Crystal record: Ca2FePtAs2 (Pmc21)

The starting structure is that of CaPtP (Pmc21), with the Pt on one of its sites replaced by Fe, and P replaced by As.

Method
VASP relaxed the atoms and the lattice in PBE, with PBE PAW potentials (Ca_pv, Fe_pv, As, Pt), a 520 eV cutoff, Gaussian smearing of 0.1 eV and 4×3×3 k-points along the computed cell's own vectors. The spins are collinear and spin–orbit coupling is left out, so no moment has an orbital part. An atom's moment is the part within a sphere round it, so the atoms' moments needn't add up to the cell's. In a test, such moments on V to Ni lay typically 0.2 to 0.4 μB from measured ordered moments. In a test, a search of spin orders like the one below ended with antiparallel spins for three in four known antiferromagnets, and with parallel ones for seven in eight ferromagnets.

Computing times, on virtual CPUs of a shared server
Method | k-points | Work | Runs | Total CPU time
PBE (VASP) | 4×3×3 | 1 cell of 24 atoms, relaxed | 10 | 21 h
A total includes any relaxation, mostly from another method's geometry, and further runs for band edges, spin states, other properties or references, whose cells and meshes can differ.

The PBE formation energy is against the pure elements, each relaxed by the same method, and has no fitted corrections. In a test on known compounds, such values lay typically 0.05 eV per atom from measured enthalpies, and over 0.18 in one case of ten. It doesn't show whether the crystal is stable against other compounds.

Results
Net spin moment of the 24-atom cell: PBE gives 0.00 μB
Formation energy: PBE gives −0.743 eV/atom
Volume: PBE gives 21.19 Å³ per atom

In PBE the state given has antiparallel spins that cancel, and no gap or one of under 0.1 eV. Its spins started with sizes of 3 μB on Fe. The cell was doubled to hold this order. The crystal was first relaxed from a start with parallel spins, and two other patterns of signs were then tried at that geometry. The lower lay 76 meV per atom of Fe below the first state, so it was relaxed in its turn and is the one given. The first had parallel spins, with a net moment of 7.89 μB for this cell. An order that wasn't tried may lie lower. The relaxation kept the symmetry of the atoms and their starting spins. Any distortions of under 0.02 Å were then averaged out.

Structure
The crystal is orthorhombic (Pmc21). Its 24-atom cell in JSON:
{"lattice_angstrom": [[0.0, 0.0, -6.7176], [0.0, -8.624, 0.0], [-8.7768, 0.0, 0.0]], "species": ["Ca", "Ca", "Ca", "Ca", "Ca", "Ca", "Ca", "Ca", "Fe", "Fe", "Fe", "Fe", "As", "As", "As", "As", "As", "As", "As", "As", "Pt", "Pt", "Pt", "Pt"], "fractional": [[0.147, 0.1268, 0.0], [0.064, 0.5945, 0.0], [0.564, 0.4055, 0.0], [0.647, 0.8732, 0.0], [0.147, 0.1268, 0.5], [0.064, 0.5945, 0.5], [0.564, 0.4055, 0.5], [0.647, 0.8732, 0.5], [0.8802, 0.3454, 0.75], [0.3802, 0.6546, 0.75], [0.8802, 0.3454, 0.25], [0.3802, 0.6546, 0.25], [0.8417, 0.082, 0.75], [0.238, 0.3929, 0.75], [0.3417, 0.918, 0.75], [0.738, 0.6071, 0.75], [0.8417, 0.082, 0.25], [0.238, 0.3929, 0.25], [0.3417, 0.918, 0.25], [0.738, 0.6071, 0.25], [0.5032, 0.1785, 0.75], [0.0032, 0.8215, 0.75], [0.5032, 0.1785, 0.25], [0.0032, 0.8215, 0.25]]}

Spin moments in μB, in the same order of atoms:
PBE: 0.00 0.00 0.00 0.00 0.00 0.00 0.00 0.00 2.11 −2.11 −2.11 2.11 0.00 0.00 0.00 0.00 0.00 0.00 0.00 0.00 −0.02 0.02 0.02 −0.02